Relaxed structures: AuAlS2

In AuAlS2, every S atom was replaced by Se or Te. Each began in the structure of AuAlS2, and the atoms and the lattice relaxed within its symmetry.

AuAlS2 (R-3m), relaxed in MS-PBEl (VASP):
{"group": "R-3m", "cell": {"a": 3.569, "c": 21.349}, "sites": [["Al", "3b", 0, 0, 0.5], ["Au", "3a", 0, 0, 0], ["S", "6c", 0, 0, 0.1074]]}

AuAlS2 (R-3m), relaxed in AM05 (SIESTA):
{"group": "R-3m", "cell": {"a": 3.527, "c": 21.448}, "sites": [["Al", "3b", 0, 0, 0.5], ["Au", "3a", 0, 0, 0], ["S", "6c", 0, 0, 0.1074]]}

AuAlSe2 (R-3m), relaxed in MS-PBEl (VASP):
{"group": "R-3m", "cell": {"a": 3.791, "c": 22.424}, "sites": [["Al", "3b", 0, 0, 0.5], ["Au", "3a", 0, 0, 0], ["Se", "6c", 0, 0, 0.1071]]}

AuAlSe2 (R-3m), relaxed in AM05 (SIESTA):
{"group": "R-3m", "cell": {"a": 3.752, "c": 22.71}, "sites": [["Al", "3b", 0, 0, 0.5], ["Au", "3a", 0, 0, 0], ["Se", "6c", 0, 0, 0.1074]]}

AuAlTe2 (R-3m), relaxed in r2SCAN (our DFT code):
{"group": "R-3m", "cell": {"a": 4.117, "c": 24.26}, "sites": [["Al", "3b", 0, 0, 0.5], ["Au", "3a", 0, 0, 0], ["Te", "6c", 0, 0, 0.1061]]}

AuAlTe2 (R-3m), relaxed in PBEsol (our DFT code):
{"group": "R-3m", "cell": {"a": 4.087, "c": 24.12}, "sites": [["Al", "3b", 0, 0, 0.5], ["Au", "3a", 0, 0, 0], ["Te", "6c", 0, 0, 0.106]]}

AuAlTe2 (R-3m), relaxed in MS-PBEl (VASP):
{"group": "R-3m", "cell": {"a": 4.155, "c": 24.052}, "sites": [["Al", "3b", 0, 0, 0.5], ["Au", "3a", 0, 0, 0], ["Te", "6c", 0, 0, 0.1063]]}

AuAlTe2 (R-3m), relaxed in AM05 (SIESTA):
{"group": "R-3m", "cell": {"a": 4.119, "c": 24.346}, "sites": [["Al", "3b", 0, 0, 0.5], ["Au", "3a", 0, 0, 0], ["Te", "6c", 0, 0, 0.1067]]}

AuAlSe2 (R-3m), held on the lattice of AuAlS2, relaxed in r2SCAN (our DFT code):
{"group": "R-3m", "cell": {"a": 3.541, "c": 21.428}, "sites": [["Al", "3b", 0, 0, 0.5], ["Au", "3a", 0, 0, 0], ["Se", "6c", 0, 0, 0.1071]]}

AuAlSe2 (R-3m), held on the lattice of AuAlS2, relaxed in PBEsol (our DFT code):
{"group": "R-3m", "cell": {"a": 3.518, "c": 21.333}, "sites": [["Al", "3b", 0, 0, 0.5], ["Au", "3a", 0, 0, 0], ["Se", "6c", 0, 0, 0.107]]}

AuAlSe2 (R-3m), held on the lattice of AuAlS2, relaxed in MS-PBEl (VASP):
{"group": "R-3m", "cell": {"a": 3.569, "c": 21.35}, "sites": [["Al", "3b", 0, 0, 0.5], ["Au", "3a", 0, 0, 0], ["Se", "6c", 0, 0, 0.1072]]}

AuAlSe2 (R-3m), held on the lattice of AuAlS2, relaxed in AM05 (SIESTA):
{"group": "R-3m", "cell": {"a": 3.527, "c": 21.448}, "sites": [["Al", "3b", 0, 0, 0.5], ["Au", "3a", 0, 0, 0], ["Se", "6c", 0, 0, 0.1075]]}
